Relaxed structures: InAlN2

In InAlN2, every In atom was replaced by Sc, Ga or Sb. Each began in the structure of InAlN2, and the atoms and the lattice relaxed within its symmetry.

ScAlN2 (Cm), relaxed in PBEsol (VASP):
{"group": "Cm", "cell": {"a": 11.586, "b": 3.314, "c": 7.675, "beta": 100.03}, "sites": [["Al", "2a", 0.0516, 0, 0.6126], ["Al", "2a", 0.3904, 0, 0.2701], ["Al", "2a", 0.441, 0, 0.8852], ["N", "2a", 0.0105, 0.5, 0.1259], ["N", "2a", 0.0625, 0.5, 0.7442], ["N", "2a", 0.1833, 0, 0.4983], ["N", "2a", 0.2457, 0, 0.115], ["N", "2a", 0.3589, 0.5, 0.8256], ["N", "2a", 0.4231, 0.5, 0.4089], ["Sc", "2a", 0.0972, 0, 0.2387], ["Sc", "2a", 0.2137, 0.5, 0.9548], ["Sc", "2a", 0.2821, 0.5, 0.5607]]}

GaAlN2 (Cm), relaxed in PBEsol (VASP):
{"group": "Cm", "cell": {"a": 11.552, "b": 3.147, "c": 7.457, "beta": 104.98}, "sites": [["Al", "2a", 0.0542, 0, 0.6122], ["Al", "2a", 0.3899, 0, 0.2781], ["Al", "2a", 0.4454, 0, 0.8884], ["Ga", "2a", 0.1099, 0, 0.2219], ["Ga", "2a", 0.2231, 0.5, 0.9432], ["Ga", "2a", 0.279, 0.5, 0.5547], ["N", "2a", 0.0109, 0.5, 0.1478], ["N", "2a", 0.0679, 0.5, 0.7594], ["N", "2a", 0.1791, 0, 0.4888], ["N", "2a", 0.2401, 0, 0.1002], ["N", "2a", 0.3535, 0.5, 0.82], ["N", "2a", 0.4069, 0.5, 0.4255]]}

SbAlN2 (Cm), relaxed in PBEsol (VASP):
{"group": "Cm", "cell": {"a": 14.751, "b": 3.199, "c": 7.864, "beta": 103.96}, "sites": [["Al", "2a", 0.0335, 0, 0.6107], ["Al", "2a", 0.4201, 0, 0.8378], ["Al", "2a", 0.434, 0, 0.2727], ["N", "2a", 0.1681, 0, 0.6567], ["N", "2a", 0.3112, 0, 0.16], ["N", "2a", 0.3434, 0.5, 0.8278], ["N", "2a", 0.4876, 0, 0.6736], ["N", "2a", 0.4937, 0.5, 0.358], ["N", "2a", 0.4958, 0, 0.0717], ["Sb", "2a", 0.0814, 0, 0.1807], ["Sb", "2a", 0.2395, 0.5, 0.5821], ["Sb", "2a", 0.2517, 0.5, 0.0081]]}

ScAlN2 (Cm), held on the lattice of InAlN2, relaxed in PBEsol (VASP):
{"group": "Cm", "cell": {"a": 12.297, "b": 3.298, "c": 7.816, "beta": 104.81}, "sites": [["Al", "2a", 0.052, 0, 0.6109], ["Al", "2a", 0.3925, 0, 0.2721], ["Al", "2a", 0.4456, 0, 0.8838], ["N", "2a", 0.0035, 0.5, 0.135], ["N", "2a", 0.0615, 0.5, 0.7521], ["N", "2a", 0.1774, 0, 0.5025], ["N", "2a", 0.2432, 0, 0.1147], ["N", "2a", 0.3599, 0.5, 0.8235], ["N", "2a", 0.4173, 0.5, 0.4143], ["Sc", "2a", 0.1013, 0, 0.2295], ["Sc", "2a", 0.2234, 0.5, 0.9473], ["Sc", "2a", 0.2824, 0.5, 0.5544]]}
